TiRuNi3Al3 (Amm2)

The starting structure is that of NiAl (Pm-3m), with 1/4 of the Al replaced by Ti and 1/4 of the Ni replaced by Ru in one ordered arrangement.

We optimised the atoms and lattice with plane-wave r2SCAN in VASP, keeping the symmetry. We then ran the hybrid HSE06 (VASP) on the result. For comparison we relaxed it with the machine-learned potential SevenNet-l3i5.

Computing times, on virtual CPUs of a shared Intel Xeon server
Method | k-points | One run
r2SCAN (VASP) | 9×8×8 | 5.5 min on 2 CPUs
MS0 (VASP) | 9×8×8 | 35 min on 2 CPUs
r2SCAN+rVV10 (VASP) | 9×8×8 | 11 min on 2 CPUs
HSE06 (VASP) | 8×6×6 | 10 min on 16 CPUs
SevenNet-l3i5 | n/a | under 1 s on 1 CPU
One run is the wall time to compute the 8-atom cell from scratch, at fixed geometry with those k-points, plus any analysis of its bands, orbitals and charges, which differs between methods. HSE06 (VASP) takes its exact exchange from every second k-point along each axis.

The properties listed below are for a state with no moment on Ni. HSE06 tends to make a metal's bands too wide and its moments too large, so a GGA is often nearer to measurement. The density of states is a broadened average over interpolated bands, and can be 20% or more from the value at the Fermi level itself. The k-mesh alone can make changes of about 3% in the density of states, so its trend here is hardly resolved.

data_TiRuNi3Al3
_symmetry_space_group_name_H-M 'Amm2'
_symmetry_Int_Tables_number 38
_cell_length_a 4.152
_cell_length_b 8.418
_cell_length_c 5.75
_cell_angle_alpha 90
_cell_angle_beta 90
_cell_angle_gamma 90
loop_
_atom_site_label
_atom_site_fract_x
_atom_site_fract_y
_atom_site_fract_z
Al1 0.5 0.2491 0.0008
Al2 0 0 0.9925
Ti1 0 0 0.502
Ni1 0 0.2462 0.2492
Ni2 0.5 0 0.754
Ru1 0.5 0 0.2514

Property | r2SCAN | HSE06 | SevenNet-l3i5
Formation energy (eV/atom) | −0.681 | n/a | −0.679
Volume per atom (Å³) | 12.56 | n/a | 12.90
Bulk modulus (GPa) | n/a | n/a | 157
Density of states at E_F (states/eV per atom) | 0.60 | 0.36 | n/a

It has no band gap in r2SCAN. It has none in HSE06 either.

At 0 K, SevenNet-l3i5 finds no imaginary vibration in a supercell of 64 atoms.